Ti6Nb2Pd3Pt (I4mm)

This crystal was derived from Ti3NbPd2 (P4/mmm) by replacing 25% of the Pd by Pt in an ordered pattern.

Our DFT code relaxed the cell in r2SCAN, with our DFT code's soft PAW datasets, plane waves to 500 eV, Gaussian smearing of 0.1 eV. A copy was also relaxed with PBEsol (our DFT code) and the machine-learned potential PET-OMAD-S.

Computing times, on virtual CPUs of a shared AMD EPYC server
Method | k-points | One run
r2SCAN (our DFT code) | 7×7×7 | 2 min on 1 CPU
PBEsol (our DFT code) | 7×7×7 | 83 s on 1 CPU
TPSS (VASP) | 7×7×7 | not given
PET-OMAD-S | n/a | under 1 s on 1 CPU
PBEsol+DMFT (w2dynamics) | 8×8×8 | not given
One run is the wall time to compute the 12-atom cell from scratch, at fixed geometry with those k-points, plus any analysis of its bands, orbitals and charges, which differs between methods. DMFT's k-points and times are for primitive cells, which can have fewer atoms, and one run covers its bands and all the iterations of its loop.

The density of states is a broadened average over interpolated bands, and can be 20% or more from the value at the Fermi level itself.

The crystal is tetragonal (I4mm). Its primitive cell in POSCAR format:
Ti6Nb2Pd3Pt
1.0
-3.2289 3.2289 0
-3.2289 -3.2289 0
3.2289 0 9.2774
Ti Nb Pt Pd
6 2 1 3
Direct
0.0008 0.0008 0.0016
0.5008 0.5008 0.0016
0.166 0.166 0.332
0.666 0.666 0.332
0.3335 0.3335 0.6671
0.8335 0.8335 0.6671
0.2479 0.7479 0.4958
0.7518 0.2518 0.5035
0.0775 0.5775 0.1551
0.5792 0.0792 0.1584
0.4222 0.9222 0.8443
0.9207 0.4207 0.8413

Property | Method and value
Formation energy (eV/atom) | r2SCAN gives −0.455, PBEsol gives −0.452, PET-OMAD-S gives −0.465
Volume per atom (Å³) | r2SCAN gives 16.12, PBEsol gives 15.72, PET-OMAD-S gives 15.74
Density of states within 0.4 eV of E_F (states/eV per atom) | r2SCAN gives 1.13, PBEsol gives 1.19

It has no band gap in r2SCAN, and the states at the Fermi level are mainly Ti d. GAM in the program VASP disagrees on the formation energy, giving −0.295 eV/atom. Dynamical mean-field theory (PBEsol+DMFT in w2dynamics; U = 3 eV and J = 0.48 eV on Nb d; U = 5.1 eV and J = 0.7 eV on Pd d; U = 3.7 eV and J = 0.57 eV on Ti d) describes the paramagnet at 600 K. Such results depend on U and J. The paramagnet is a Fermi liquid. It has a mass enhancement of 1.2 and no large unscreened d moment.

At 0 K, r2SCAN finds it unstable, with imaginary vibration at the zone centre (down to 42i cm⁻¹).